Sn2Cd3S3Se2 (Imm2)

This crystal was derived from Mg2Cd3S3Se2 (Imm2; itself made from CdS by substitution) by replacing Mg by Sn.

Structure relaxed by HSE06 in the program VASP. Also run on that structure: TM (VASP). Relaxed separately: r2SCAN (VASP) and the machine-learned potential MACE-MPA-0.

Computing times, on virtual CPUs of a shared AMD EPYC server
Method | k-points | One run
HSE06 (VASP) | 3×3×3 | 4.3 min on 16 CPUs
r2SCAN (VASP) | 6×6×6 | 3.1 min on 12 CPUs
TM (VASP) | 6×6×6 | 36 min on 6 CPUs
HSE12 (VASP) | 3×3×3 | 3.2 min on 16 CPUs
MACE-MPA-0 | n/a | under 1 s on 1 CPU
One run is the wall time to compute the 10-atom cell from scratch, at fixed geometry with those k-points, plus any analysis of its bands, orbitals and charges, which differs between methods. Semilocal runs correct the energies, forces and stresses of HSE06 (VASP) for a coarse k-mesh, and a single run's time leaves them out.

A machine-learned potential finds that this structure, once disturbed, distorts and gains at least 62 meV per atom. The formation energy's elemental references include the S8 molecule. TM is Tao and Mo's meta-GGA, which comes from an expansion of the density matrix. TM typically makes a semiconductor's gap 1.0 eV too narrow. The HSE06 k-mesh is coarse, which can put its gap about 0.1 eV off.

{"space_group": "Imm2 (No. 44)", "abc_angstrom": [4.325, 4.399, 31.803], "angles": [90, 90, 90], "sites": [["Sn", "2a", 0, 0, 0.996], ["Sn", "2a", 0, 0, 0.7993], ["S", "2b", 0.5, 0, 0.2448], ["S", "2b", 0, 0.5, 0.3549], ["S", "2b", 0.5, 0, 0.4418], ["Se", "2b", 0, 0.5, 0.1532], ["Se", "2b", 0.5, 0, 0.0567], ["Cd", "2a", 0, 0, 0.6047], ["Cd", "2a", 0, 0, 0.2005], ["Cd", "2a", 0, 0, 0.3979]]}

Band gap (eV): HSE06 gives 1.24, r2SCAN gives 0.89, TM gives 0.65
Formation energy (eV/atom): HSE06 gives −0.445, r2SCAN gives −0.473, MACE-MPA-0 gives −0.436
Volume per atom (Å³): HSE06 gives 30.25, r2SCAN gives 30.11, MACE-MPA-0 gives 30.82
Harmonic-mean electron mass (m_e): r2SCAN gives 0.317
Harmonic-mean hole mass (m_e): r2SCAN gives 2.90

In HSE06 the gap is indirect.

At 0 K, MACE-MPA-0 finds it unstable, with imaginary vibration at the zone centre (down to 39i cm⁻¹).